Relaxed structures: BaSrTi2O6

In BaSrTi2O6, every Ti atom was replaced by Zr, Nb or Hf. Each began in the structure of BaSrTi2O6, and the atoms and the lattice relaxed within its symmetry.

BaSrZr2O6 (Fm-3m), unstable to distortion according to a learned potential, relaxed in PBE (Quantum ESPRESSO):
{"group": "Fm-3m", "cell": {"a": 8.405}, "sites": [["Ba", "4b", 0, 0, 0.5], ["O", "24d", 0, 0.25, 0.25], ["Sr", "4a", 0, 0, 0], ["Zr", "8c", 0.25, 0.25, 0.25]]}

BaSrNb2O6 (Fm-3m), relaxed in PBE (Quantum ESPRESSO):
{"group": "Fm-3m", "cell": {"a": 8.189}, "sites": [["Ba", "4b", 0, 0, 0.5], ["Nb", "8c", 0.25, 0.25, 0.25], ["O", "24d", 0, 0.25, 0.25], ["Sr", "4a", 0, 0, 0]]}

BaSrHf2O6 (Fm-3m), unstable to distortion according to a learned potential, relaxed in PBE (Quantum ESPRESSO):
{"group": "Fm-3m", "cell": {"a": 8.35}, "sites": [["Ba", "4b", 0, 0, 0.5], ["Hf", "8c", 0.25, 0.25, 0.25], ["O", "24d", 0, 0.25, 0.25], ["Sr", "4a", 0, 0, 0]]}

BaSrNb2O6 (Fm-3m), held on the lattice of BaSrTi2O6, relaxed in PBE (Quantum ESPRESSO):
{"group": "Fm-3m", "cell": {"a": 7.969}, "sites": [["Ba", "4b", 0, 0, 0.5], ["Nb", "8c", 0.25, 0.25, 0.25], ["O", "24d", 0, 0.25, 0.25], ["Sr", "4a", 0, 0, 0]]}
